Cubic Ti6IrAg from first principles

This crystal was modelled from Ti6IrAu (Pm-3; itself made from Nb3Pt by substitution) by replacing Au by Ag.

We optimised the atoms and lattice with plane-wave PBEsol in VASP, keeping the symmetry. For comparison we relaxed it with the machine-learned potential MACE-MPA-0.

Computing times, on virtual CPUs of a shared server
Method | k-points | One run
PBEsol (VASP) | 7×7×7 | 4 min on 1 CPU
revTPSS (VASP) | 7×7×7 | 2.5 min on 8 CPUs
MACE-MPA-0 | n/a | under 1 s on 1 CPU
One run is the wall time to compute the 8-atom cell from scratch, at fixed geometry with those k-points, plus any analysis of its bands, orbitals and charges, which differs between methods.

The density of states is a broadened average over interpolated bands, and can be 20% or more from the value at the Fermi level itself.

Property | PBEsol | MACE-MPA-0
Formation energy (eV/atom) | −0.298 | −0.259
Volume per atom (Å³) | 15.68 | 16.01
Bulk modulus (GPa) | n/a | 141
Density of states at E_F (states/eV per atom) | 1.31 | n/a

It has no band gap in PBEsol, and the states at the Fermi level are mainly Ti d.

At 0 K, MACE-MPA-0 finds no imaginary vibration in a supercell of 64 atoms.

data_Ti6IrAg
_symmetry_space_group_name_H-M 'Pm-3'
_symmetry_Int_Tables_number 200
_cell_length_a 5.006
_cell_length_b 5.006
_cell_length_c 5.006
_cell_angle_alpha 90
_cell_angle_beta 90
_cell_angle_gamma 90
loop_
_atom_site_label
_atom_site_fract_x
_atom_site_fract_y
_atom_site_fract_z
Ti1 0 0.5 0.2559
Ir1 0.5 0.5 0.5
Ag1 0 0 0